Crystal record: AgNaTiO3 (C2/c)

AgNaTiO3 was built from KNaTiO3 (C2/c) by replacing K by Ag.

Method
The geometry is from PBEsol (VASP, 520 eV cutoff) under symmetry constraints. Values from the machine-learned potential SevenNet-0 follow a separate relaxation.

Computing times, on virtual CPUs of a shared server
Method | k-points | One run
PBEsol (VASP) | 5×5×5 | 5.3 min on 1 CPU
SevenNet-0 | n/a | under 1 s on 1 CPU
One run is the wall time to compute the 12-atom cell from scratch, at fixed geometry with those k-points, plus any analysis of its bands, orbitals and charges, which differs between methods.

A machine-learned potential finds that this structure, once disturbed, distorts and gains at least 52 meV per atom.

Structure
The crystal is monoclinic (C2/c). Its primitive cell in fractional coordinates:
a, b, c = 6.228, 6.228, 5.179 Å; α, β, γ = 94.67°, 94.67°, 126.8°
O 0.2496 0.1803 0.9934
O 0.1803 0.2496 0.4934
O 0.8197 0.7504 0.5066
O 0.7504 0.8197 0.0066
O 0.7796 0.2204 0.75
O 0.2204 0.7796 0.25
Na 0.5816 0.4184 0.75
Na 0.4184 0.5816 0.25
Ag 0.2317 0.7683 0.75
Ag 0.7683 0.2317 0.25
Ti 0.0574 0.9426 0.25
Ti 0.9426 0.0574 0.75

Na has 5 O at 2.21 to 2.28 Å; Ti has 5 O at 1.82 to 1.96 Å; Ag has 6 O at 2.59 to 2.84 Å.

Properties
Property | PBEsol | SevenNet-0
Band gap (eV) | 0.94 | n/a
Formation energy (eV/atom) | −1.935 | −1.950
Volume per atom (Å³) | 13.18 | 13.75
Harmonic-mean electron mass (m_e) | 0.524 | n/a
Harmonic-mean hole mass (m_e) | 1.82 | n/a

In PBEsol the gap is indirect; the valence edge is mainly Ag d and O p.

Stability
At 0 K, SevenNet-0 finds it unstable, with imaginary vibration at the zone centre (down to 86i cm⁻¹).